Relaxed structures: PtGeS

Films of PtGeS were cut with (010), (100) or (110) faces. Each has the bulk's composition, and bare surfaces. The in-plane lattice was held at the bulk's, and all atoms relaxed.

The (010) surface of PtGeS (Pca21), 11.8 Å film, relaxed in r2SCAN (VASP):
24
Lattice="5.8673 0 0 0 5.8954 0 0 0 23.2444" pbc="T T F"
Pt 0.516 0.078 6.92
Pt 3.449 2.87 6.92
Ge 1.318 3.774 6.944
Ge 4.251 5.069 6.944
S 2.661 0.743 7.424
S 5.594 2.205 7.424
S 1.701 3.705 9.569
S 4.635 5.138 9.569
Pt 5.385 2.954 10.211
Pt 2.451 5.889 10.211
Ge 0.182 0.679 10.747
Ge 3.116 2.268 10.747
Ge 0.182 3.627 12.497
Ge 3.116 5.216 12.497
Pt 5.385 0.006 13.034
Pt 2.451 2.941 13.034
S 1.701 0.758 13.675
S 4.635 2.19 13.675
S 2.661 3.69 15.82
S 5.594 5.153 15.82
Ge 1.318 0.826 16.3
Ge 4.251 2.122 16.3
Pt 0.516 3.025 16.325
Pt 3.449 5.818 16.325

The (010) surface of PtGeS (Pca21), 11.8 Å film, relaxed in PBEsol (GPAW):
24
Lattice="5.8355 0 0 0 5.8603 0 0 0 23.2444" pbc="T T F"
Pt 0.467 0.111 7.039
Pt 3.385 2.819 7.039
Ge 1.271 3.766 7.029
Ge 4.189 5.025 7.029
S 2.585 0.725 7.638
S 5.503 2.205 7.638
S 1.735 3.701 9.568
S 4.653 5.089 9.568
Pt 2.489 0.012 10.187
Pt 5.407 2.918 10.187
Ge 0.232 0.668 10.785
Ge 3.15 2.262 10.785
Ge 0.232 3.598 12.459
Ge 3.15 5.192 12.459
Pt 2.489 2.942 13.058
Pt 5.407 5.848 13.058
S 1.735 0.771 13.677
S 4.653 2.159 13.677
S 2.585 3.655 15.606
S 5.503 5.136 15.606
Ge 1.271 0.835 16.216
Ge 4.189 2.095 16.216
Pt 0.467 3.042 16.205
Pt 3.385 5.749 16.205

The (100) surface of PtGeS (Pca21), 11.7 Å film, relaxed in r2SCAN (VASP):
24
Lattice="5.9355 0 0 0 5.8673 0 0 0 23.143" pbc="T T F"
S 2.216 2.269 6.424
Ge 5.299 0.835 6.797
Pt 4.407 2.926 7.199
Pt 1.549 0.048 7.255
S 3.759 5.177 7.52
Ge 0.789 3.581 7.718
Ge 0.737 0.665 9.509
S 3.715 2.257 9.468
Pt 1.459 2.912 10.08
Pt 4.413 5.85 10.118
Ge 5.121 3.57 10.727
S 2.148 5.169 10.722
Ge 5.121 0.637 12.416
S 2.148 2.235 12.421
Pt 4.413 2.916 13.025
Pt 1.459 5.845 13.063
Ge 0.737 3.598 13.634
S 3.715 5.191 13.675
Ge 0.789 0.648 15.425
S 3.759 2.244 15.623
Pt 1.549 2.981 15.888
Pt 4.407 5.859 15.944
Ge 5.299 3.769 16.346
S 2.216 5.202 16.719

The (110) surface of PtGeS (Pca21), 8.3 Å film, relaxed in r2SCAN (VASP):
24
Lattice="5.8673 0 0 0 8.3658 0 0 0 21.1297" pbc="T T F"
S 2.202 5.357 6.442
S 2.222 1.903 7.302
Pt 0.089 5.246 7.522
Pt 0.075 1.02 7.634
Ge 3.697 0.243 7.747
Ge 3.572 5.236 8.238
Ge 0.734 7.293 8.534
S 5.141 2.302 9.45
Pt 2.886 3.159 9.479
Ge 0.656 4.131 9.589
Pt 2.927 7.276 9.583
S 5.19 7.315 10.416
S 2.256 1.095 10.714
Pt 5.861 1.134 11.546
Ge 3.59 4.279 11.54
Pt 5.82 5.251 11.651
S 2.208 6.109 11.679
Ge 3.668 1.117 12.595
Ge 0.638 3.175 12.892
Ge 0.763 8.167 13.383
Pt 3.008 7.39 13.496
Pt 3.023 3.164 13.608
S 5.156 6.508 13.827
S 5.136 3.053 14.688

The (110) surface of PtGeS (Pca21), 8.3 Å film, relaxed in PBEsol (GPAW):
24
Lattice="5.8355 0 0 0 8.3098 0 0 0 21.1297" pbc="T T F"
S 2.178 5.387 6.465
S 2.208 1.945 7.328
Pt 0.082 5.223 7.524
Pt 0.086 1.057 7.646
Ge 3.682 0.23 7.749
Ge 3.556 5.204 8.277
Ge 0.747 7.261 8.531
S 5.102 2.272 9.46
Pt 2.865 3.106 9.476
Ge 0.656 4.122 9.593
Pt 2.912 7.241 9.625
S 5.157 7.273 10.424
S 2.239 1.08 10.705
Pt 5.83 1.113 11.505
Ge 3.574 4.232 11.537
Pt 5.782 5.248 11.654
S 2.184 6.081 11.67
Ge 3.665 1.093 12.599
Ge 0.638 3.15 12.853
Ge 0.764 8.124 13.381
Pt 3.004 7.297 13.483
Pt 3 3.131 13.606
S 5.126 6.409 13.802
S 5.096 2.967 14.665
